Relaxed structures: Ir2Pd3

In Ir2Pd3, one Pd atom in 21 (next to 3 Ir and 9 Pd) was replaced by Ni, Pt or Au. All runs used one cell of 35 atoms, in which the atoms and the lattice relaxed.

Ir2Pd3 (R-3m), relaxed in PBEsol:
{"group": "R-3m", "cell": {"a": 2.728, "c": 33.297}, "sites": [["Ir", "6c", 0, 0, 0.1986], ["Pd", "3a", 0, 0, 0], ["Pd", "6c", 0, 0, 0.4012]]}

Ni substituting for Pd (next to 3 Ir and 9 Pd) in Ir2Pd3 (R-3m), 1 in 21, relaxed in r2SCAN:
{"group": "R3", "cell": {"a": 7.244, "c": 33.437}, "sites": [["Ir", "3a", 0, 0, 0.3731], ["Ir", "3a", 0, 0, 0.7702], ["Ir", "9b", 0.0478, 0.2379, 0.04], ["Ir", "9b", 0.0486, 0.238, 0.4368], ["Ir", "9b", 0.1427, 0.7138, 0.3732], ["Ir", "9b", 0.1451, 0.7139, 0.7708], ["Ni", "3a", 0, 0, 0.1674], ["Pd", "3a", 0, 0, 0.5712], ["Pd", "3a", 0, 0, 0.973], ["Pd", "9b", 0.0471, 0.2381, 0.6395], ["Pd", "9b", 0.0471, 0.2349, 0.237], ["Pd", "9b", 0.0505, 0.2421, 0.8368], ["Pd", "9b", 0.1416, 0.7172, 0.1702], ["Pd", "9b", 0.1428, 0.7141, 0.9727], ["Pd", "9b", 0.1439, 0.7156, 0.5715]]}

Ni substituting for Pd (next to 3 Ir and 9 Pd) in Ir2Pd3 (R-3m), 1 in 21, relaxed in PBEsol:
{"group": "R3", "cell": {"a": 7.203, "c": 33.21}, "sites": [["Ir", "3a", 0, 0, 0.5153], ["Ir", "3a", 0, 0, 0.9129], ["Ir", "9b", 0.0471, 0.8092, 0.5794], ["Ir", "9b", 0.0473, 0.8115, 0.1815], ["Ir", "9b", 0.1432, 0.4287, 0.9127], ["Ir", "9b", 0.1437, 0.4286, 0.5154], ["Ni", "3a", 0, 0, 0.1175], ["Pd", "3a", 0, 0, 0.3129], ["Pd", "3a", 0, 0, 0.7145], ["Pd", "9b", 0.0475, 0.8095, 0.9799], ["Pd", "9b", 0.0488, 0.8105, 0.3809], ["Pd", "9b", 0.0504, 0.8084, 0.782], ["Pd", "9b", 0.1418, 0.4247, 0.1154], ["Pd", "9b", 0.1423, 0.4286, 0.3131], ["Pd", "9b", 0.1453, 0.4315, 0.7153]]}

Pt substituting for Pd (next to 3 Ir and 9 Pd) in Ir2Pd3 (R-3m), 1 in 21, relaxed in r2SCAN:
{"group": "R3", "cell": {"a": 7.263, "c": 33.527}, "sites": [["Ir", "3a", 0, 0, 0.0873], ["Ir", "3a", 0, 0, 0.4839], ["Ir", "9b", 0.0475, 0.2383, 0.754], ["Ir", "9b", 0.0483, 0.2381, 0.1507], ["Ir", "9b", 0.1424, 0.714, 0.0874], ["Ir", "9b", 0.143, 0.7139, 0.4842], ["Pd", "3a", 0, 0, 0.2859], ["Pd", "3a", 0, 0, 0.6872], ["Pd", "9b", 0.0473, 0.2381, 0.3538], ["Pd", "9b", 0.0475, 0.2377, 0.9522], ["Pd", "9b", 0.0483, 0.2377, 0.5509], ["Pd", "9b", 0.1427, 0.7142, 0.6872], ["Pd", "9b", 0.1435, 0.7149, 0.2858], ["Pd", "9b", 0.1437, 0.7145, 0.8843], ["Pt", "3a", 0, 0, 0.8842]]}

Pt substituting for Pd (next to 3 Ir and 9 Pd) in Ir2Pd3 (R-3m), 1 in 21, relaxed in PBEsol:
{"group": "R3", "cell": {"a": 7.221, "c": 33.303}, "sites": [["Ir", "3a", 0, 0, 0.3728], ["Ir", "3a", 0, 0, 0.7699], ["Ir", "9b", 0.0475, 0.2383, 0.0395], ["Ir", "9b", 0.0481, 0.2381, 0.4366], ["Ir", "9b", 0.1426, 0.7141, 0.3728], ["Ir", "9b", 0.1429, 0.714, 0.7701], ["Pd", "3a", 0, 0, 0.5716], ["Pd", "3a", 0, 0, 0.9727], ["Pd", "9b", 0.0473, 0.2381, 0.6393], ["Pd", "9b", 0.0475, 0.2378, 0.238], ["Pd", "9b", 0.0482, 0.2377, 0.8369], ["Pd", "9b", 0.1427, 0.7142, 0.9727], ["Pd", "9b", 0.1434, 0.7148, 0.5715], ["Pd", "9b", 0.1436, 0.7144, 0.1702], ["Pt", "3a", 0, 0, 0.1702]]}

Au substituting for Pd (next to 3 Ir and 9 Pd) in Ir2Pd3 (R-3m), 1 in 21, relaxed in r2SCAN:
{"group": "R3", "cell": {"a": 7.268, "c": 33.615}, "sites": [["Au", "3a", 0, 0, 0.1143], ["Ir", "3a", 0, 0, 0.5161], ["Ir", "3a", 0, 0, 0.9128], ["Ir", "9b", 0.048, 0.81, 0.5795], ["Ir", "9b", 0.0481, 0.8082, 0.1832], ["Ir", "9b", 0.1428, 0.4287, 0.5161], ["Ir", "9b", 0.143, 0.4287, 0.9128], ["Pd", "3a", 0, 0, 0.3128], ["Pd", "3a", 0, 0, 0.7143], ["Pd", "9b", 0.0463, 0.8097, 0.7826], ["Pd", "9b", 0.0471, 0.8093, 0.3809], ["Pd", "9b", 0.0477, 0.8095, 0.9794], ["Pd", "9b", 0.1414, 0.4266, 0.7136], ["Pd", "9b", 0.1427, 0.4302, 0.1159], ["Pd", "9b", 0.1433, 0.4287, 0.3127]]}

Au substituting for Pd (next to 3 Ir and 9 Pd) in Ir2Pd3 (R-3m), 1 in 21, relaxed in PBEsol:
{"group": "R3", "cell": {"a": 7.226, "c": 33.378}, "sites": [["Au", "3a", 0, 0, 0.8285], ["Ir", "3a", 0, 0, 0.2301], ["Ir", "3a", 0, 0, 0.6273], ["Ir", "9b", 0.048, 0.81, 0.294], ["Ir", "9b", 0.0481, 0.8083, 0.8972], ["Ir", "9b", 0.1428, 0.4287, 0.2302], ["Ir", "9b", 0.143, 0.4287, 0.6273], ["Pd", "3a", 0, 0, 0.0273], ["Pd", "3a", 0, 0, 0.4286], ["Pd", "9b", 0.0463, 0.8097, 0.4966], ["Pd", "9b", 0.0471, 0.8092, 0.0952], ["Pd", "9b", 0.0477, 0.8096, 0.6939], ["Pd", "9b", 0.1414, 0.4266, 0.4279], ["Pd", "9b", 0.1427, 0.4302, 0.8299], ["Pd", "9b", 0.1433, 0.4287, 0.0272]]}
